Relaxed structures: AlGaNAs

The Ga and Al atoms of AlGaNAs were arranged in different patterns on the sites that they share. All patterns used one cell of 12 atoms with 6 of these sites, and the atoms and the lattice relaxed.

AlGaNAs (Pmm2), Pmm2 order with 44% unlike pairs, relaxed in r2SCAN (VASP):
{"group": "Pmm2", "cell": {"a": 3.559, "b": 3.589, "c": 15.078}, "sites": [["Al", "1a", 0, 0, 0.0193], ["Al", "1d", 0.5, 0.5, 0.4803], ["Al", "1d", 0.5, 0.5, 0.8129], ["As", "1c", 0.5, 0, 0.2498], ["As", "1c", 0.5, 0, 0.5825], ["As", "1c", 0.5, 0, 0.9159], ["Ga", "1a", 0, 0, 0.3523], ["Ga", "1a", 0, 0, 0.6847], ["Ga", "1d", 0.5, 0.5, 0.1477], ["N", "1b", 0, 0.5, 0.0789], ["N", "1b", 0, 0.5, 0.4214], ["N", "1b", 0, 0.5, 0.7542]]}

AlGaNAs (Pmm2), Pmm2 order with 44% unlike pairs, relaxed in PBEsol (VASP):
{"group": "Pmm2", "cell": {"a": 3.536, "b": 3.579, "c": 15.177}, "sites": [["Al", "1a", 0, 0, 0.0219], ["Al", "1d", 0.5, 0.5, 0.4789], ["Al", "1d", 0.5, 0.5, 0.8114], ["As", "1c", 0.5, 0, 0.2498], ["As", "1c", 0.5, 0, 0.5821], ["As", "1c", 0.5, 0, 0.9158], ["Ga", "1a", 0, 0, 0.3529], ["Ga", "1a", 0, 0, 0.6855], ["Ga", "1d", 0.5, 0.5, 0.1478], ["N", "1b", 0, 0.5, 0.0797], ["N", "1b", 0, 0.5, 0.4206], ["N", "1b", 0, 0.5, 0.7535]]}

AlGaNAs (Pmm2), Pmm2 order with 44% unlike pairs, relaxed in MS0 (VASP):
{"group": "Pmm2", "cell": {"a": 3.561, "b": 3.611, "c": 15.048}, "sites": [["Al", "1a", 0, 0, 0.0191], ["Al", "1d", 0.5, 0.5, 0.4804], ["Al", "1d", 0.5, 0.5, 0.8129], ["As", "1c", 0.5, 0, 0.2493], ["As", "1c", 0.5, 0, 0.583], ["As", "1c", 0.5, 0, 0.9152], ["Ga", "1a", 0, 0, 0.3528], ["Ga", "1a", 0, 0, 0.6861], ["Ga", "1d", 0.5, 0.5, 0.1466], ["N", "1b", 0, 0.5, 0.078], ["N", "1b", 0, 0.5, 0.4218], ["N", "1b", 0, 0.5, 0.7548]]}

AlGaNAs (Pmm2), Pmm2 order with 67% unlike pairs, relaxed in r2SCAN (VASP):
{"group": "Pmm2", "cell": {"a": 3.54, "b": 3.624, "c": 5.007}, "sites": [["Al", "1d", 0.5, 0.5, 0.4477], ["As", "1c", 0.5, 0, 0.7552], ["Ga", "1a", 0, 0, 0.0635], ["N", "1b", 0, 0.5, 0.274]]}

AlGaNAs (Pmm2), Pmm2 order with 67% unlike pairs, relaxed in PBEsol (VASP):
{"group": "Pmm2", "cell": {"a": 3.481, "b": 3.628, "c": 5.077}, "sites": [["Al", "1d", 0.5, 0.5, 0.446], ["As", "1c", 0.5, 0, 0.7529], ["Ga", "1a", 0, 0, 0.0708], ["N", "1b", 0, 0.5, 0.2707]]}

AlGaNAs (Pmm2), Pmm2 order with 67% unlike pairs, relaxed in MS0 (VASP):
{"group": "Pmm2", "cell": {"a": 3.542, "b": 3.642, "c": 5.021}, "sites": [["Al", "1d", 0.5, 0.5, 0.4476], ["As", "1c", 0.5, 0, 0.7556], ["Ga", "1a", 0, 0, 0.062], ["N", "1b", 0, 0.5, 0.2751]]}

AlGaNAs (Pmm2), Pmm2 order with 22% unlike pairs, relaxed in r2SCAN (VASP):
{"group": "Pmm2", "cell": {"a": 3.56, "b": 3.594, "c": 15.048}, "sites": [["Al", "1a", 0, 0, 0.0249], ["Al", "1d", 0.5, 0.5, 0.1458], ["Al", "1d", 0.5, 0.5, 0.8191], ["As", "1c", 0.5, 0, 0.2484], ["As", "1c", 0.5, 0, 0.5882], ["As", "1c", 0.5, 0, 0.9215], ["Ga", "1a", 0, 0, 0.3508], ["Ga", "1a", 0, 0, 0.6908], ["Ga", "1d", 0.5, 0.5, 0.4862], ["N", "1b", 0, 0.5, 0.0858], ["N", "1b", 0, 0.5, 0.4189], ["N", "1b", 0, 0.5, 0.76]]}

AlGaNAs (Pmm2), Pmm2 order with 22% unlike pairs, relaxed in PBEsol (VASP):
{"group": "Pmm2", "cell": {"a": 3.539, "b": 3.582, "c": 15.148}, "sites": [["Al", "1a", 0, 0, 0.0266], ["Al", "1d", 0.5, 0.5, 0.1451], ["Al", "1d", 0.5, 0.5, 0.8174], ["As", "1c", 0.5, 0, 0.2489], ["As", "1c", 0.5, 0, 0.5879], ["As", "1c", 0.5, 0, 0.9211], ["Ga", "1a", 0, 0, 0.3525], ["Ga", "1a", 0, 0, 0.6913], ["Ga", "1d", 0.5, 0.5, 0.4857], ["N", "1b", 0, 0.5, 0.0858], ["N", "1b", 0, 0.5, 0.419], ["N", "1b", 0, 0.5, 0.7591]]}

AlGaNAs (Pmm2), Pmm2 order with 22% unlike pairs, relaxed in MS0 (VASP):
{"group": "Pmm2", "cell": {"a": 3.559, "b": 3.613, "c": 15.032}, "sites": [["Al", "1a", 0, 0, 0.0248], ["Al", "1d", 0.5, 0.5, 0.1453], ["Al", "1d", 0.5, 0.5, 0.8187], ["As", "1c", 0.5, 0, 0.2485], ["As", "1c", 0.5, 0, 0.588], ["As", "1c", 0.5, 0, 0.9208], ["Ga", "1a", 0, 0, 0.3521], ["Ga", "1a", 0, 0, 0.6917], ["Ga", "1d", 0.5, 0.5, 0.4858], ["N", "1b", 0, 0.5, 0.0855], ["N", "1b", 0, 0.5, 0.4191], ["N", "1b", 0, 0.5, 0.7601]]}
